Relaxed structures: Y2Zr2O7

In Y2Zr2O7, one O atom in 21 (4-fold site) was replaced by N or F. All runs used one cell of 33 atoms, in which the atoms and the lattice relaxed.

N substituting for O (4-fold site) in Y2Zr2O7 (C2/m), 1 in 21, spin-polarized, relaxed in HSE06:
33
Lattice="-5.8698 0 -5.5019 -4.4327 -4.7884 5.5076 -4.4327 4.7884 5.5076" pbc="T T T"
Zr -4.525 0 -3.409
O -6.339 0 -2.699
Zr -8.217 0 -2.166
N -3.653 0 -1.464
O -8.25 -1.645 -1.088
O -8.25 1.645 -1.088
Y -6.869 -2.969 -0.006
Y -6.869 2.969 -0.006
O -8.923 -3.134 1.032
O -8.923 3.134 1.032
O -5.491 -1.642 1.089
O -5.491 1.642 1.089
O -10.161 0 1.507
O -3.301 0 1.528
Zr -5.503 0 2.18
O -7.358 0 2.777
Zr -9.22 0 3.348
O -11.44 0 4.015
O -4.566 0 4.016
O -5.818 -3.165 4.431
O -5.818 3.165 4.431
O -9.253 -1.617 4.464
O -9.253 1.617 4.464
Y -7.874 -2.957 5.538
Y -4.436 -1.804 5.491
Y -4.436 1.804 5.491
Y -7.874 2.957 5.538
O -6.455 -1.639 6.594
O -6.455 1.639 6.594
O -11.184 0 7.01
Zr -6.481 0 7.68
O -8.369 0 8.233
Zr -10.203 0 8.825

N substituting for O (4-fold site) in Y2Zr2O7 (C2/m), 1 in 21, spin-polarized, relaxed in PBEsol:
33
Lattice="-5.8792 0 -5.5037 -4.4121 -4.7444 5.4799 -4.4121 4.7444 5.4799" pbc="T T T"
Zr -4.503 0 -3.385
O -6.305 0 -2.618
Zr -8.219 0 -2.193
N -3.597 0 -1.476
O -8.261 -1.653 -1.123
O -8.261 1.653 -1.123
Y -6.862 -2.935 -0.031
Y -6.862 2.935 -0.031
O -8.905 -3.083 1.03
O -8.905 3.083 1.03
O -5.474 -1.642 1.076
O -5.474 1.642 1.076
O -10.156 0 1.456
O -3.279 0 1.497
Zr -5.482 0 2.169
O -7.344 0 2.743
Zr -9.214 0 3.293
O -11.423 0 3.979
O -4.545 0 4.003
O -5.799 -3.11 4.391
O -9.24 -1.622 4.405
O -9.24 1.622 4.405
O -5.799 3.11 4.391
Y -7.851 -2.929 5.489
Y -4.417 -1.791 5.468
Y -4.417 1.791 5.468
Y -7.851 2.929 5.489
O -6.43 -1.645 6.571
O -6.43 1.645 6.571
O -11.147 0 6.919
Zr -6.464 0 7.653
O -8.358 0 8.175
Zr -10.213 0 8.76

N substituting for O (4-fold site) in Y2Zr2O7 (C2/m), 1 in 21, spin-polarized, relaxed in r2SCAN:
33
Lattice="-5.9209 0 -5.5264 -4.445 -4.7648 5.5041 -4.445 4.7648 5.5041" pbc="T T T"
Zr -4.553 0 -3.406
O -6.373 0 -2.684
Zr -8.275 0 -2.208
N -3.659 0 -1.474
O -8.316 -1.654 -1.129
O -8.316 1.654 -1.129
Y -6.912 -2.945 -0.027
Y -6.912 2.945 -0.027
O -8.968 -3.1 1.031
O -8.968 3.1 1.031
O -5.514 -1.648 1.089
O -5.514 1.648 1.089
O -10.223 0 1.47
O -3.312 0 1.509
Zr -5.528 0 2.185
O -7.397 0 2.759
Zr -9.272 0 3.308
O -11.504 0 3.999
O -4.584 0 4.019
O -5.846 -3.133 4.408
O -9.306 -1.623 4.429
O -9.306 1.623 4.429
O -5.846 3.133 4.408
Y -7.907 -2.934 5.523
Y -4.448 -1.802 5.49
Y -4.448 1.802 5.49
Y -7.907 2.934 5.523
O -6.471 -1.648 6.604
O -6.471 1.648 6.604
O -11.232 0 6.97
Zr -6.504 0 7.691
O -8.407 0 8.21
Zr -10.258 0 8.792

F substituting for O (4-fold site) in Y2Zr2O7 (C2/m), 1 in 21, spin-polarized, relaxed in HSE06:
33
Lattice="-5.8301 0 -5.5121 -4.446 -4.7445 5.5653 -4.446 4.7445 5.5653" pbc="T T T"
Zr -4.399 0 -3.375
O -6.299 0 -2.753
Zr -8.128 0 -2.159
O -8.233 -1.649 -1.078
F -4.102 0 -1.107
O -8.233 1.649 -1.078
Y -6.827 -2.947 0.012
Y -6.827 2.947 0.012
O -8.871 -3.106 1.104
O -8.871 3.106 1.104
O -5.457 -1.673 1.179
O -5.457 1.673 1.179
O -10.12 0 1.537
O -3.29 0 1.551
Zr -5.487 0 2.237
O -7.35 0 2.795
Zr -9.196 0 3.389
O -11.406 0 4.061
O -4.588 0 4.072
O -5.92 -3.175 4.476
O -9.219 -1.627 4.507
O -9.219 1.627 4.507
O -5.92 3.175 4.476
Y -4.441 -1.814 5.533
Y -4.441 1.814 5.533
Y -7.883 -2.894 5.687
Y -7.883 2.894 5.687
O -6.428 -1.65 6.678
O -6.428 1.65 6.678
O -11.096 0 6.967
Zr -6.476 0 7.753
O -8.38 0 8.193
Zr -10.212 0 8.857

F substituting for O (4-fold site) in Y2Zr2O7 (C2/m), 1 in 21, spin-polarized, relaxed in PBEsol:
33
Lattice="-5.8517 0 -5.5157 -4.4271 -4.6973 5.5314 -4.4271 4.6973 5.5314" pbc="T T T"
Zr -4.407 0 -3.371
O -6.296 0 -2.738
Zr -8.147 0 -2.194
O -8.253 -1.656 -1.12
F -4.042 0 -1.146
O -8.253 1.656 -1.12
Y -6.83 -2.909 -0.013
Y -6.83 2.909 -0.013
O -8.865 -3.057 1.082
O -8.865 3.057 1.082
O -5.447 -1.672 1.163
O -5.447 1.672 1.163
O -10.123 0 1.481
O -3.283 0 1.515
Zr -5.473 0 2.225
O -7.342 0 2.762
Zr -9.2 0 3.329
O -11.403 0 4.027
O -4.57 0 4.055
O -5.911 -3.119 4.436
O -9.217 -1.631 4.444
O -9.217 1.631 4.444
O -5.911 3.119 4.436
Y -4.425 -1.802 5.501
Y -4.425 1.802 5.501
Y -7.863 -2.849 5.646
Y -7.863 2.849 5.646
O -6.393 -1.66 6.659
O -6.393 1.66 6.659
O -11.085 0 6.906
Zr -6.453 0 7.723
O -8.375 0 8.083
Zr -10.193 0 8.792

F substituting for O (4-fold site) in Y2Zr2O7 (C2/m), 1 in 21, spin-polarized, relaxed in r2SCAN:
33
Lattice="-5.8892 0 -5.5423 -4.4556 -4.7106 5.5582 -4.4556 4.7106 5.5582" pbc="T T T"
Zr -4.428 0 -3.373
O -6.339 0 -2.761
Zr -8.19 0 -2.213
O -8.305 -1.658 -1.131
F -4.138 0 -1.109
O -8.305 1.658 -1.131
Y -6.871 -2.913 -0.017
Y -6.871 2.913 -0.017
O -8.915 -3.065 1.097
O -8.915 3.065 1.097
O -5.481 -1.68 1.18
O -5.481 1.68 1.18
O -10.184 0 1.49
O -3.303 0 1.53
Zr -5.512 0 2.241
O -7.389 0 2.769
Zr -9.25 0 3.337
O -11.471 0 4.037
O -4.607 0 4.075
O -5.953 -3.137 4.449
O -5.953 3.137 4.449
O -9.272 -1.634 4.46
O -9.272 1.634 4.46
Y -4.452 -1.813 5.528
Y -4.452 1.813 5.528
Y -7.915 -2.86 5.671
Y -7.915 2.86 5.671
O -6.434 -1.661 6.69
O -6.434 1.661 6.69
O -11.146 0 6.925
Zr -6.493 0 7.762
O -8.416 0 8.137
Zr -10.254 0 8.817
